Relaxed structures: Ga2PAs

One point defect at a time was put into Ga2PAs: Ga-on-P antisite; As vacancy; As interstitial. The perfect cell has 36 atoms. Its lattice was held, and the atoms relaxed.

A neutral Ga-on-P antisite in Ga2PAs (P3m1), 36-atom cell, relaxed in PBEsol (VASP):
{"group": "R3m", "cell": {"a": 11.727, "c": 19.337}, "sites": [["As", "9b", 0.1083, 0.5542, 0.9038], ["As", "9b", 0.111, 0.5555, 0.2353], ["As", "9b", 0.1111, 0.5555, 0.5664], ["Ga", "3a", 0, 0, 0.0684], ["Ga", "3a", 0, 0, 0.2803], ["Ga", "3a", 0, 0, 0.6138], ["Ga", "3a", 0, 0, 0.9459], ["Ga", "9b", 0.1071, 0.5536, 0.7782], ["Ga", "9b", 0.1094, 0.5547, 0.4403], ["Ga", "9b", 0.1109, 0.5554, 0.1084], ["Ga", "18c", 0.0005, 0.3314, 0.9475], ["P", "3a", 0, 0, 0.4026], ["P", "3a", 0, 0, 0.7359], ["P", "18c", 0.0011, 0.3336, 0.0692]]}

A neutral As vacancy in Ga2PAs (P3m1), 36-atom cell, spin-polarized, relaxed in PBEsol (VASP):
{"group": "R3m", "cell": {"a": 11.727, "c": 19.337}, "sites": [["As", "3a", 0, 0, 0.3501], ["As", "3a", 0, 0, 0.6812], ["As", "18c", 0.0102, 0.3419, 0.6814], ["Ga", "3a", 0, 0, 0.2244], ["Ga", "3a", 0, 0, 0.554], ["Ga", "3a", 0, 0, 0.8678], ["Ga", "9b", 0.1798, 0.0899, 0.0549], ["Ga", "9b", 0.2213, 0.4425, 0.0588], ["Ga", "9b", 0.2213, 0.4425, 0.391], ["Ga", "18c", 0.0046, 0.3375, 0.8876], ["P", "9b", 0.2171, 0.1085, 0.1786], ["P", "9b", 0.2201, 0.4402, 0.5146], ["P", "9b", 0.222, 0.4439, 0.1817]]}

A neutral As interstitial in Ga2PAs (P3m1), 36-atom cell, spin-polarized, relaxed in PBEsol (VASP):
37
Lattice="0 6.7705 6.4456 -5.8634 3.3852 -6.4456 -5.8634 -3.3852 6.4456" pbc="T T T"
As -7.75 2.247 -4.022
As -3.88 2.252 -4.001
As -5.821 5.647 -4.042
P -5.842 1.107 -0.776
P -9.7 1.152 -0.786
P -1.997 1.219 -0.776
P -7.823 4.349 -0.771
P -3.895 4.499 -0.798
Ga -7.792 2.179 0.008
Ga -3.924 2.287 0.002
Ga -5.858 5.408 0.083
As -5.827 -1.144 2.446
As -9.632 5.679 2.354
As -1.997 5.686 2.361
As -7.775 2.217 2.452
As -3.867 2.23 2.459
As -5.81 5.596 2.488
Ga -9.756 1.124 3.295
Ga -5.821 1.106 3.331
Ga -1.893 1.111 3.317
Ga -7.777 4.475 3.304
Ga -3.846 4.474 3.339
Ga -5.82 7.872 3.3
As -1.05 3.669 5.192
P -5.845 1.126 5.684
P -7.82 4.501 5.651
P -3.948 4.526 5.685
Ga -5.823 -1.149 6.397
Ga -3.847 2.235 6.369
Ga -7.824 2.256 6.382
Ga -5.893 5.628 6.435
Ga -9.676 5.688 6.462
Ga -2.052 5.767 6.458
Ga -5.815 1.242 9.467
Ga -3.853 4.519 9.749
Ga -7.783 4.519 9.763
P -5.75 2.311 11.673
